Relaxed structures: In2GaSbAs2

A uniaxial stress strained In2GaSbAs2 along [0001]. Positive strain is tensile. Indices refer to the conventional cell of the ordered crystal (P3m1). The atoms and the rest of the lattice relaxed, so that the only stress is the imposed one.

In2GaSbAs2 (P3m1), -1.6% uniaxial strain along [0001], relaxed in PBEsol (VASP):
{"group": "P3m1", "cell": {"a": 4.327, "c": 10.462}, "sites": [["As", "1b", "1/3", "2/3", 0.6729], ["As", "1c", "2/3", "1/3", 0.3408], ["Ga", "1a", 0, 0, 0.7359], ["In", "1b", "1/3", "2/3", 0.4216], ["In", "1c", "2/3", "1/3", 0.0921], ["Sb", "1a", 0, 0, 0.9867]]}

In2GaSbAs2 (P3m1), -0.8% uniaxial strain along [0001], relaxed in PBEsol (VASP):
{"group": "P3m1", "cell": {"a": 4.318, "c": 10.547}, "sites": [["As", "1b", "1/3", "2/3", 0.6723], ["As", "1c", "2/3", "1/3", 0.3401], ["Ga", "1a", 0, 0, 0.7365], ["In", "1b", "1/3", "2/3", 0.4222], ["In", "1c", "2/3", "1/3", 0.0927], ["Sb", "1a", 0, 0, 0.9863]]}

In2GaSbAs2 (P3m1), +0.8% uniaxial strain along [0001], relaxed in PBEsol (VASP):
{"group": "P3m1", "cell": {"a": 4.3, "c": 10.718}, "sites": [["As", "1b", "1/3", "2/3", 0.6712], ["As", "1c", "2/3", "1/3", 0.339], ["Ga", "1a", 0, 0, 0.7374], ["In", "1b", "1/3", "2/3", 0.4233], ["In", "1c", "2/3", "1/3", 0.0939], ["Sb", "1a", 0, 0, 0.9853]]}

In2GaSbAs2 (P3m1), +1.6% uniaxial strain along [0001], relaxed in PBEsol (VASP):
{"group": "P3m1", "cell": {"a": 4.291, "c": 10.803}, "sites": [["As", "1b", "1/3", "2/3", 0.6707], ["As", "1c", "2/3", "1/3", 0.3385], ["Ga", "1a", 0, 0, 0.7377], ["In", "1b", "1/3", "2/3", 0.4238], ["In", "1c", "2/3", "1/3", 0.0944], ["Sb", "1a", 0, 0, 0.9849]]}

In2GaSbAs2 (P3m1), +1.6% uniaxial strain along [0001], other dimensions held, relaxed in PBEsol (VASP):
{"group": "P3m1", "cell": {"a": 4.309, "c": 10.803}, "sites": [["As", "1b", "1/3", "2/3", 0.6708], ["As", "1c", "2/3", "1/3", 0.3386], ["Ga", "1a", 0, 0, 0.7378], ["In", "1b", "1/3", "2/3", 0.4235], ["In", "1c", "2/3", "1/3", 0.0941], ["Sb", "1a", 0, 0, 0.9853]]}
